Relaxed structures: BaInAuGe2

One point defect at a time was put into BaInAuGe2: Ge vacancy; Au vacancy. The perfect cell has 25 atoms. Its lattice was held, and the atoms relaxed.

A neutral Ge vacancy in BaInAuGe2 (I4mm), 25-atom cell, relaxed in r2SCAN:
24
Lattice="2.3987 7.196 5.3588 -7.196 2.3987 5.3588 -2.3987 -7.196 5.3588" pbc="T T T"
Ge -2.314 0.053 2.735
Ba -2.406 -2.369 5.337
Ba -2.353 2.399 5.322
In -4.797 0 6.568
In -0.019 4.825 6.65
In -4.789 -4.769 6.657
In -4.806 4.769 6.657
Ge -7.185 -0.09 8.036
Ge -2.41 0.09 8.036
Ge -4.739 -2.41 8.118
Ge -4.856 2.41 8.118
Ge 0 2.399 8.117
Ge -2.422 4.788 8.097
Au -2.399 7.196 9.13
Au -7.162 -2.419 9.235
Au -2.433 2.419 9.235
Au -2.393 -2.233 9.279
Au -7.202 2.233 9.279
Ba -4.797 0 10.712
Ba -4.843 4.797 10.681
Ba -4.79 9.565 10.696
In -7.177 2.371 12.009
Ge -7.281 -0.053 13.453
Ge -4.774 2.408 13.456

A neutral Ge vacancy in BaInAuGe2 (I4mm), 25-atom cell, relaxed in PBEsol:
24
Lattice="2.3686 7.1059 5.329 -7.1059 2.3686 5.329 -2.3686 -7.1059 5.329" pbc="T T T"
Ge -2.299 0.043 2.723
Ba -2.372 -2.322 5.302
Ba -2.336 2.374 5.306
In -4.737 0 6.516
In -4.656 -4.709 6.619
In -4.818 4.709 6.619
In -0.025 4.754 6.588
Ge -7.095 -0.08 7.998
Ge -2.38 0.08 7.998
Ge -2.416 4.727 8.044
Ge -4.698 -2.369 8.082
Ge -4.776 2.369 8.082
Ge 0 2.369 8.072
Au -2.369 7.106 9.092
Au -7.089 -2.387 9.2
Au -2.366 -2.232 9.208
Au -7.108 2.232 9.208
Au -2.385 2.387 9.2
Ba -4.77 4.732 10.635
Ba -4.734 9.428 10.631
Ba -4.737 0 10.671
In -7.081 2.352 11.917
Ge -7.175 -0.043 13.381
Ge -4.69 2.378 13.373

A neutral Au vacancy in BaInAuGe2 (I4mm), 25-atom cell, relaxed in r2SCAN:
{"group": "I4", "cell": {"a": 10.727, "c": 10.718}, "sites": [["Au", "8c", 0.0985, 0.3009, 0.9443], ["Ba", "2a", 0, 0, 0.8099], ["Ba", "8c", 0.0981, 0.3002, 0.2982], ["Ge", "4b", 0, 0.5, 0.0481], ["Ge", "8c", 0.0972, 0.8108, 0.5345], ["Ge", "8c", 0.1051, 0.7948, 0.0476], ["In", "2a", 0, 0, 0.1787], ["In", "8c", 0.0951, 0.2933, 0.6841]]}

A neutral Au vacancy in BaInAuGe2 (I4mm), 25-atom cell, relaxed in PBEsol:
{"group": "I4", "cell": {"a": 10.593, "c": 10.658}, "sites": [["Au", "8c", 0.1021, 0.6992, 0.6558], ["Ba", "2a", 0, 0, 0.7888], ["Ba", "8c", 0.0995, 0.6967, 0.303], ["Ge", "4b", 0, 0.5, 0.0526], ["Ge", "8c", 0.092, 0.1823, 0.0705], ["Ge", "8c", 0.1013, 0.2027, 0.551], ["In", "2a", 0, 0, 0.404], ["In", "8c", 0.0967, 0.7072, 0.9153]]}
